Relaxed structures: W2Mo2Se3Te5

In W2Mo2Se3Te5, every W atom was replaced by V, Zr, Nb or Sn. Each began in the structure of W2Mo2Se3Te5, and the atoms and the lattice relaxed within its symmetry.

Zr2Mo2Se3Te5 (P3m1), held on the lattice of W2Mo2Se3Te5, relaxed in rev-vdW-DF2 (VASP):
{"group": "P3m1", "cell": {"a": 3.444, "c": 27.459}, "sites": [["Mo", "1a", 0, 0, 0.3641], ["Mo", "1a", 0, 0, 0.8915], ["Se", "1a", 0, 0, 0.0569], ["Se", "1a", 0, 0, 0.1851], ["Se", "1c", "2/3", "1/3", 0.9499], ["Te", "1a", 0, 0, 0.5494], ["Te", "1a", 0, 0, 0.7038], ["Te", "1c", "2/3", "1/3", 0.2968], ["Te", "1c", "2/3", "1/3", 0.4313], ["Te", "1c", "2/3", "1/3", 0.8237], ["Zr", "1c", "2/3", "1/3", 0.1209], ["Zr", "1c", "2/3", "1/3", 0.6266]]}
